Computed properties of W5GeSi9 (Imm2)

The starting structure is that of WSi2 (I4/mmm), with 1/10 of the Si replaced by Ge in one ordered arrangement.

How was it computed?
PBEsol: plane-wave DFT (GPAW), gave the structure
PET-OMAD-S: machine-learned potential, relaxed for itself

Computing times, on virtual CPUs of a shared server
Method | k-points | One run
PBEsol (GPAW) | 10×10×10 | 9.5 min on 8 CPUs
PET-OMAD-S | n/a | under 1 s on 1 CPU
One run is the wall time to compute the 15-atom cell from scratch, at fixed geometry with those k-points, plus any analysis of its bands, orbitals and charges, which differs between methods.

The density of states is a broadened average over interpolated bands, and can be 20% or more from the value at the Fermi level itself.

Where are the atoms?
Orthorhombic, Imm2 (No. 44), with a = 3.216 Å, b = 16.096 Å, c = 7.861 Å
Si 2a (0, 0, 0.667), 4d (0, 0.3979, 0.662), 4d (0, 0.3998, 0.334), 4d (0, 0.2001, 0.666), 4d (0, 0.2000, 0.335)
Ge 2a (0, 0, 0.334)
W 2a (0, 0, 0.997), 4d (0, 0.3984, 0.003), 4d (0, 0.2003, 0.000)

What is known of its stability?
At 0 K, PET-OMAD-S finds no imaginary vibration in a supercell of 60 atoms.

What does the calculation predict?
Property | PBEsol | PET-OMAD-S
Formation energy (eV/atom) | −0.393 | −0.397
Volume per atom (Å³) | 13.57 | 13.53
Bulk modulus (GPa) | n/a | 212
Density of states within 0.4 eV of E_F (states/eV per atom) | 0.14 | n/a

It has no band gap in PBEsol, and the states at the Fermi level are mainly W d.